Relaxed structures: TaSi2

In TaSi2, one Si atom in 18 was replaced by Ni or Sb. All runs used one cell of 27 atoms, in which the atoms and the lattice relaxed.

TaSi2 (P3112), relaxed in PBEsol (VASP):
{"group": "P3_112", "cell": {"a": 4.763, "c": 6.561}, "sites": [["Si", "3a", 0.3482, 0.1741, 0], ["Si", "3a", 0.5073, 0.0147, "2/3"], ["Ta", "3a", 0.1666, 0.3332, "2/3"]]}

Ni substituting for Si in TaSi2 (P3112), 1 in 18, relaxed in PBEsol (VASP):
27
Lattice="4.1227 6.5793 -2.3802 -4.1133 6.5741 -2.3782 0.0029 6.5741 4.7513" pbc="T T T"
Ta 0.007 10.963 -2.379
Si 3.47 8.758 -1.26
Si -3.455 6.565 -1.249
Ta 2.074 6.587 -1.233
Ta -2.054 8.76 -1.2
Si -0.819 13.115 -1.153
Ta 2.026 13.144 -1.205
Si 0.666 8.767 -1.132
Si 0.657 15.312 -1.146
Si -0.576 6.576 -1.007
Si -1.305 4.385 0.006
Si -1.341 10.937 0.015
Si 1.305 10.973 -0.01
Si 1.297 4.479 0.057
Si -0.591 8.672 1.147
Si 0.657 13.16 1.13
Si -0.658 15.351 1.132
Ni 0.677 6.576 1.163
Ta 2.084 8.82 1.169
Ta -2.026 13.15 1.228
Ta 2.07 15.342 1.183
Ta -0.022 4.331 2.385
Si -2.793 10.949 2.364
Ta -0.001 10.965 2.368
Si 2.813 10.993 2.363
Si -0.578 6.611 3.461
Si 0.694 8.789 3.592

Sb substituting for Si in TaSi2 (P3112), 1 in 18, relaxed in PBEsol (VASP):
27
Lattice="4.1604 6.6099 -2.402 -4.1524 6.602 -2.41 0.0109 6.602 4.8011" pbc="T T T"
Si 0.67 13.214 -3.651
Ta 0.004 11.014 -2.403
Si 3.496 8.802 -1.27
Si -0.705 6.605 -1.236
Ta 2.093 6.603 -1.232
Ta -2.076 8.807 -1.192
Si 0.674 8.815 -1.161
Ta 2.059 13.217 -1.212
Si -0.592 13.24 -1.149
Si 0.686 15.415 -1.128
Si 1.367 4.306 -0.082
Si -1.33 4.394 -0.004
Si -1.31 11.032 -0.016
Si 1.325 11.017 -0.017
Si -0.742 8.904 1.136
Si 0.687 13.208 1.146
Si -0.636 15.408 1.143
Sb 0.682 6.605 1.167
Ta 2.131 8.881 1.189
Ta -2.043 13.207 1.229
Ta 2.101 15.408 1.194
Si 3.485 13.182 1.305
Ta -0.023 4.328 2.433
Si -2.821 11.005 2.404
Ta 0.029 11.004 2.401
Si 2.864 11.007 2.422
Si 0.665 8.78 3.651
